Relaxed structures: MgCuZn2Se4

In MgCuZn2Se4, a fraction x of the Zn atoms was replaced by Cd. Every composition used one cell of 8 atoms with 2 of these sites, and the atoms and the lattice relaxed.

MgCuZn2Se4 (I-42m), relaxed in BEEF-vdW (VASP):
{"group": "I-42m", "cell": {"a": 5.753, "c": 11.747}, "sites": [["Cu", "2a", 0, 0, 0], ["Mg", "2b", 0, 0, 0.5], ["Se", "8i", 0.239, 0.239, 0.8734], ["Zn", "4d", 0, 0.5, 0.25]]}

MgCuZn2Se4 (I-42m), relaxed in HISS (our DFT code):
{"group": "I-42m", "cell": {"a": 5.59, "c": 11.77}, "sites": [["Cu", "2a", 0, 0, 0], ["Mg", "2b", 0, 0, 0.5], ["Se", "8i", 0.2378, 0.2378, 0.8719], ["Zn", "4d", 0, 0.5, 0.25]]}

MgCuZnCdSe4 (I-4), relaxed in PBEsol (our DFT code):
{"group": "I-4", "cell": {"a": 5.783, "c": 11.454}, "sites": [["Cd", "2d", 0, 0.5, 0.75], ["Cu", "2a", 0, 0, 0], ["Mg", "2b", 0, 0, 0.5], ["Se", "8g", 0.2213, 0.751, 0.121], ["Zn", "2c", 0, 0.5, 0.25]]}

MgCuZnCdSe4 (I-4), relaxed in BEEF-vdW (VASP):
{"group": "I-4", "cell": {"a": 5.93, "c": 11.738}, "sites": [["Cd", "2d", 0, 0.5, 0.75], ["Cu", "2a", 0, 0, 0], ["Mg", "2b", 0, 0, 0.5], ["Se", "8g", 0.2252, 0.7467, 0.1201], ["Zn", "2c", 0, 0.5, 0.25]]}

MgCuZnCdSe4 (I-4), relaxed in HSE06 (our DFT code):
{"group": "I-4", "cell": {"a": 5.88, "c": 11.423}, "sites": [["Cd", "2d", 0, 0.5, 0.75], ["Cu", "2a", 0, 0, 0], ["Mg", "2b", 0, 0, 0.5], ["Se", "8g", 0.2255, 0.7483, 0.1206], ["Zn", "2c", 0, 0.5, 0.25]]}

MgCuZnCdSe4 (I-4), relaxed in HISS (our DFT code):
{"group": "I-4", "cell": {"a": 5.874, "c": 11.28}, "sites": [["Cd", "2d", 0, 0.5, 0.75], ["Cu", "2a", 0, 0, 0], ["Mg", "2b", 0, 0, 0.5], ["Se", "8g", 0.2256, 0.748, 0.1209], ["Zn", "2c", 0, 0.5, 0.25]]}

MgCuCd2Se4 (I-42m), relaxed in PBEsol (our DFT code):
{"group": "I-42m", "cell": {"a": 5.894, "c": 11.689}, "sites": [["Cd", "4d", 0, 0.5, 0.25], ["Cu", "2a", 0, 0, 0], ["Mg", "2b", 0, 0, 0.5], ["Se", "8i", 0.2353, 0.2353, 0.8853]]}

MgCuCd2Se4 (I-42m), relaxed in BEEF-vdW (VASP):
{"group": "I-42m", "cell": {"a": 6.049, "c": 11.987}, "sites": [["Cd", "4d", 0, 0.5, 0.25], ["Cu", "2a", 0, 0, 0], ["Mg", "2b", 0, 0, 0.5], ["Se", "8i", 0.2395, 0.2395, 0.8863]]}

MgCuCd2Se4 (I-42m), relaxed in HSE06 (our DFT code):
{"group": "I-42m", "cell": {"a": 6.06, "c": 11.38}, "sites": [["Cd", "4d", 0, 0.5, 0.25], ["Cu", "2a", 0, 0, 0], ["Mg", "2b", 0, 0, 0.5], ["Se", "8i", 0.2395, 0.2395, 0.8865]]}

MgCuCd2Se4 (I-42m), relaxed in HISS (our DFT code):
{"group": "I-42m", "cell": {"a": 6.062, "c": 11.206}, "sites": [["Cd", "4d", 0, 0.5, 0.25], ["Cu", "2a", 0, 0, 0], ["Mg", "2b", 0, 0, 0.5], ["Se", "8i", 0.2397, 0.2397, 0.8865]]}
